Relaxed structures: Sc3NiGa3Ge2

In Sc3NiGa3Ge2, one Ge atom in 6 was replaced by Si or Pb. All runs used one cell of 27 atoms, in which the atoms and the lattice relaxed.

Sc3NiGa3Ge2 (P31m), relaxed in r2SCAN:
{"group": "P31m", "cell": {"a": 6.652, "c": 3.939}, "sites": [["Ga", "3c", 0, 0.2343, 0.5001], ["Ge", "2b", "1/3", "2/3", 0.4998], ["Ni", "1a", 0, 0, 0], ["Sc", "3c", 0, 0.5984, 0]]}

Sc3NiGa3Ge2 (P31m), relaxed in PBEsol:
{"group": "P31m", "cell": {"a": 6.609, "c": 3.907}, "sites": [["Ga", "3c", 0, 0.2354, 0.5002], ["Ge", "2b", "1/3", "2/3", 0.4998], ["Ni", "1a", 0, 0, 0.0001], ["Sc", "3c", 0, 0.5969, 0.9999]]}

Sc3NiGa3Ge2 (P31m), relaxed in r2SCAN+rVV10:
{"group": "P31m", "cell": {"a": 6.627, "c": 3.927}, "sites": [["Ga", "3c", 0, 0.2345, 0.5001], ["Ge", "2b", "1/3", "2/3", 0.4998], ["Ni", "1a", 0, 0, 0], ["Sc", "3c", 0, 0.5978, 0]]}

Sc3NiGa3Ge2 (P31m), relaxed in HSE06:
{"group": "P31m", "cell": {"a": 6.653, "c": 3.949}, "sites": [["Ga", "3c", 0, 0.7653, 0.4998], ["Ge", "2b", "1/3", "2/3", 0.5002], ["Ni", "1a", 0, 0, 0.9999], ["Sc", "3c", 0, 0.4034, 0.0001]]}

Si substituting for Ge in Sc3NiGa3Ge2 (P31m), 1 in 6, relaxed in r2SCAN:
{"group": "R3", "cell": {"a": 11.488, "c": 11.816}, "sites": [["Ga", "9b", 0.1549, 0.4115, 0.4996], ["Ga", "9b", 0.1565, 0.4107, 0.1669], ["Ga", "9b", 0.1594, 0.4164, 0.8336], ["Ge", "3a", 0, 0, 0.5003], ["Ge", "3a", 0, 0, 0.8327], ["Ge", "9b", 0.0012, 0.6671, 0.4999], ["Ni", "9b", 0.0004, 0.3342, 0.6667], ["Sc", "9b", 0.0641, 0.8662, 0.0012], ["Sc", "9b", 0.0644, 0.8661, 0.3325], ["Sc", "9b", 0.0657, 0.8659, 0.6664], ["Si", "3a", 0, 0, 0.1669]]}

Si substituting for Ge in Sc3NiGa3Ge2 (P31m), 1 in 6, relaxed in PBEsol:
{"group": "R3", "cell": {"a": 11.415, "c": 11.718}, "sites": [["Ga", "9b", 0.1558, 0.4119, 0.4996], ["Ga", "9b", 0.1572, 0.4112, 0.167], ["Ga", "9b", 0.1598, 0.4164, 0.8336], ["Ge", "3a", 0, 0, 0.5003], ["Ge", "3a", 0, 0, 0.8327], ["Ge", "9b", 0.0011, 0.6669, 0.4999], ["Ni", "9b", 0.0004, 0.3343, 0.6667], ["Sc", "9b", 0.0632, 0.8658, 0.001], ["Sc", "9b", 0.0635, 0.8656, 0.3325], ["Sc", "9b", 0.0648, 0.8654, 0.6664], ["Si", "3a", 0, 0, 0.1669]]}

Si substituting for Ge in Sc3NiGa3Ge2 (P31m), 1 in 6, relaxed in r2SCAN+rVV10:
{"group": "R3", "cell": {"a": 11.446, "c": 11.782}, "sites": [["Ga", "9b", 0.1551, 0.4116, 0.833], ["Ga", "9b", 0.1566, 0.4108, 0.5002], ["Ga", "9b", 0.1594, 0.4163, 0.167], ["Ge", "3a", 0, 0, 0.166], ["Ge", "3a", 0, 0, 0.8336], ["Ge", "9b", 0.0012, 0.667, 0.8333], ["Ni", "9b", 0.0004, 0.3329, "1/3"], ["Sc", "9b", 0.0637, 0.8661, 0.3344], ["Sc", "9b", 0.064, 0.8659, 0.6658], ["Sc", "9b", 0.0653, 0.8657, 0.9997], ["Si", "3a", 0, 0, 0.5002]]}

Si substituting for Ge in Sc3NiGa3Ge2 (P31m), 1 in 6, relaxed in HSE06:
{"group": "R3", "cell": {"a": 11.486, "c": 11.847}, "sites": [["Ga", "9b", 0.1554, 0.4117, 0.8329], ["Ga", "9b", 0.1568, 0.4107, 0.5002], ["Ga", "9b", 0.1593, 0.4163, 0.1671], ["Ge", "3a", 0, 0, 0.166], ["Ge", "3a", 0, 0, 0.8335], ["Ge", "9b", 0.0015, 0.6671, 0.8332], ["Ni", "9b", 0.0004, 0.3328, 0.3333], ["Sc", "9b", 0.0627, 0.8657, 0.3349], ["Sc", "9b", 0.063, 0.8654, 0.6656], ["Sc", "9b", 0.0644, 0.8653, 0.9995], ["Si", "3a", 0, 0, 0.5004]]}

Pb substituting for Ge in Sc3NiGa3Ge2 (P31m), 1 in 6, relaxed in r2SCAN:
{"group": "R3", "cell": {"a": 11.661, "c": 11.887}, "sites": [["Ga", "9b", 0.1472, 0.3995, 0.1651], ["Ga", "9b", 0.1559, 0.4135, 0.4992], ["Ga", "9b", 0.1594, 0.4109, 0.8352], ["Ge", "3a", 0, 0, 0.1676], ["Ge", "3a", 0, 0, 0.8334], ["Ge", "9b", 0.0016, 0.6709, 0.5], ["Ni", "9b", 0.0046, 0.3359, 0.6664], ["Pb", "3a", 0, 0, 0.4995], ["Sc", "9b", 0.0649, 0.8665, 0.0005], ["Sc", "9b", 0.07, 0.864, 0.6724], ["Sc", "9b", 0.0717, 0.8649, 0.3275]]}

Pb substituting for Ge in Sc3NiGa3Ge2 (P31m), 1 in 6, relaxed in PBEsol:
{"group": "R3", "cell": {"a": 11.583, "c": 11.792}, "sites": [["Ga", "9b", 0.1482, 0.3998, 0.1652], ["Ga", "9b", 0.1566, 0.4136, 0.4989], ["Ga", "9b", 0.1603, 0.4113, 0.8355], ["Ge", "3a", 0, 0, 0.168], ["Ge", "3a", 0, 0, 0.8331], ["Ge", "9b", 0.0016, 0.6707, 0.5001], ["Ni", "9b", 0.005, 0.3362, 0.6664], ["Pb", "3a", 0, 0, 0.4995], ["Sc", "9b", 0.0637, 0.8661, 0.0006], ["Sc", "9b", 0.0689, 0.8634, 0.6721], ["Sc", "9b", 0.0706, 0.8641, 0.3277]]}

Pb substituting for Ge in Sc3NiGa3Ge2 (P31m), 1 in 6, relaxed in r2SCAN+rVV10:
{"group": "R3", "cell": {"a": 11.614, "c": 11.847}, "sites": [["Ga", "9b", 0.1475, 0.3997, 0.1651], ["Ga", "9b", 0.1561, 0.4135, 0.4992], ["Ga", "9b", 0.1595, 0.4109, 0.8353], ["Ge", "3a", 0, 0, 0.1677], ["Ge", "3a", 0, 0, 0.8334], ["Ge", "9b", 0.0016, 0.6709, 0.5], ["Ni", "9b", 0.0047, 0.3359, 0.6664], ["Pb", "3a", 0, 0, 0.4994], ["Sc", "9b", 0.0644, 0.8662, 0.0007], ["Sc", "9b", 0.0693, 0.8639, 0.6723], ["Sc", "9b", 0.0712, 0.8647, 0.3275]]}

Pb substituting for Ge in Sc3NiGa3Ge2 (P31m), 1 in 6, relaxed in HSE06:
{"group": "R3", "cell": {"a": 11.662, "c": 11.916}, "sites": [["Ga", "9b", 0.148, 0.3996, 0.8316], ["Ga", "9b", 0.1562, 0.4139, 0.166], ["Ga", "9b", 0.1594, 0.4109, 0.502], ["Ge", "3a", 0, 0, 0.5002], ["Ge", "3a", 0, 0, 0.8345], ["Ge", "9b", 0.0021, 0.6712, 0.1667], ["Ni", "9b", 0.0048, 0.3358, 0.3331], ["Pb", "3a", 0, 0, 0.1658], ["Sc", "9b", 0.0637, 0.8658, 0.6675], ["Sc", "9b", 0.0688, 0.8638, 0.339], ["Sc", "9b", 0.0705, 0.8643, 0.9939]]}
